Relaxed structures: SrCa2Te3

In SrCa2Te3, a fraction x of the Te atoms was replaced by Se. Every composition used one cell of 12 atoms with 6 of these sites, and the atoms and the lattice relaxed.

SrCa2Te2Se (C2/m), relaxed in r2SCAN:
{"group": "C2/m", "cell": {"a": 23.303, "b": 4.484, "c": 7.786, "beta": 109.47}, "sites": [["Ca", "4i", 0.1629, 0, 0.4803], ["Ca", "4i", 0.1684, 0.5, 0.0181], ["Se", "4i", 0.0857, 0.5, 0.2506], ["Sr", "2a", 0, 0, 0], ["Sr", "2d", 0, 0.5, 0.5], ["Te", "4i", 0.0894, 0, 0.7572], ["Te", "4i", 0.2468, 0.5, 0.7436]]}

SrCa2TeSe2 (Cm), relaxed in r2SCAN:
{"group": "Cm", "cell": {"a": 22.771, "b": 4.382, "c": 7.609, "beta": 109.51}, "sites": [["Ca", "2a", 0.1634, 0.5, 0.3456], ["Ca", "2a", 0.1686, 0, 0.8205], ["Ca", "2a", 0.3307, 0.5, 0.165], ["Ca", "2a", 0.331, 0, 0.663], ["Se", "2a", 0.0863, 0, 0.4233], ["Se", "2a", 0.0913, 0.5, 0.9205], ["Se", "2a", 0.2492, 0.5, 0.7471], ["Se", "2a", 0.4118, 0.5, 0.5806], ["Sr", "2a", 0.0004, 0.5, 0.5131], ["Sr", "2a", 0.0069, 0, 0.9948], ["Te", "2a", 0.2464, 0, 0.2477], ["Te", "2a", 0.414, 0, 0.0786]]}

Sr2Ca4TeSe5 (C2/m), relaxed in r2SCAN:
{"group": "C2/m", "cell": {"a": 22.5, "b": 4.329, "c": 7.507, "beta": 109.48}, "sites": [["Ca", "4i", 0.0827, 0.5, 0.2401], ["Ca", "4i", 0.0856, 0, 0.7622], ["Se", "2a", 0, 0, 0], ["Se", "4i", 0.1616, 0, 0.4929], ["Se", "4i", 0.164, 0.5, 0.9992], ["Sr", "4i", 0.2486, 0.5, 0.7444], ["Te", "2d", 0, 0.5, 0.5]]}

SrCa2Se3 (P-3m1), relaxed in HSE06:
{"group": "P-3m1", "cell": {"a": 4.279, "c": 10.487}, "sites": [["Ca", "2d", "1/3", "2/3", 0.3385], ["Se", "1b", 0, 0, 0.5], ["Se", "2d", "1/3", "2/3", 0.8222], ["Sr", "1a", 0, 0, 0]]}
